Ni2VPO7 (Cm)

The starting structure is a calculated one from the Open Quantum Materials Database.

HSE06: hybrid DFT (our DFT code), gave the structure
r2SCAN: meta-GGA DFT (our DFT code), relaxed for itself
PBEsol+U: plane-wave DFT (VASP; U = 3.1 eV on V d, U = 5.3 eV on Ni d), at the HSE06 geometry

Computing times, on virtual CPUs of a shared AMD EPYC server
Method | k-points | One run
HSE06 (our DFT code) | 3×3×3 | 2.1 min on 1 CPU
r2SCAN (our DFT code) | 7×7×7 | 2.7 min on 2 CPUs
PBEsol+U (VASP) | 7×7×7 | not given
OFR2 (VASP) | 7×7×7 | not given
r2SCAN+rVV10 (our DFT code) | 7×7×7 | 2.4 min on 1 CPU
HISS (our DFT code) | 3×3×3 | 2.2 min on 1 CPU
PBEsol+DMFT (w2dynamics) | 8×8×8 | not given
One run is the wall time to compute the 11-atom cell from scratch, at fixed geometry with those k-points, plus any analysis of its bands, orbitals and charges, which differs between methods. Semilocal runs correct the energies, forces and stresses of HSE06 (our DFT code) and HISS (our DFT code) for a coarse k-mesh, and a single run's time leaves them out. DMFT's k-points and times are for primitive cells, which can have fewer atoms, and one run covers its bands and all the iterations of its loop.

The formation energy's elemental references include orthorhombic P. The HSE06 k-mesh is coarse, which can put its gap about 0.05 eV off. Bulk Ni2VPO7 was computed with parallel spins. At its relaxed geometry under PBEsol, the lower of two antiparallel starts ends within 15 meV per magnetic atom, so the true order is left open.

{"space_group": "Cm (No. 8)", "abc_angstrom": [6.297, 8.401, 4.717], "angles": [90, 102.15, 90], "sites": [["O", "2a", 0.8732, 0, 0.7578], ["O", "2a", 0.4723, 0, 0.4642], ["O", "2a", 0.0821, 0, 0.3243], ["O", "4b", 0.2678, 0.1508, 0.7785], ["O", "4b", 0.2368, 0.3301, 0.2133], ["P", "2a", 0.2701, 0, 0.5977], ["V", "2a", 0.7407, 0, 0.4043], ["Ni", "4b", 0.0013, 0.1851, 0.0005]]}

At 0 K, HSE06 finds no imaginary vibration at the zone centre.

Method | Band gap (eV) | Formation energy (eV/atom) | Spin moment per atom (μB) | Volume per atom (Å³)
HSE06 | 3.75 | −2.084 | 0.36 | 11.09
r2SCAN | 1.84 | −2.017 | 0.36 | 10.97
PBEsol+U | 2.58 | n/a | 0.36 | n/a

PBEsol in our DFT code disagrees on the band gap, giving 0.68 eV. The Bethe-Salpeter method HSE06+BSE in the program VASP has no result, as its attraction between an electron and a hole came out nearly as large as the gap, or larger. Dynamical mean-field theory (PBEsol+DMFT in w2dynamics; U = 8.9 eV and J = 0.93 eV on Ni d; U = 5.8 eV and J = 0.64 eV on V d; a static U of 8 eV on O p and 2 eV on P p) describes the paramagnet at 600 K. Such results depend on U and J, and a gap is typically 0.6 eV off. The paramagnet is an insulator, whose states are 61% V and Ni d just below the gap and 80% just above. It has a gap of about 3.0 eV and unscreened d moments of up to 1.9 μB.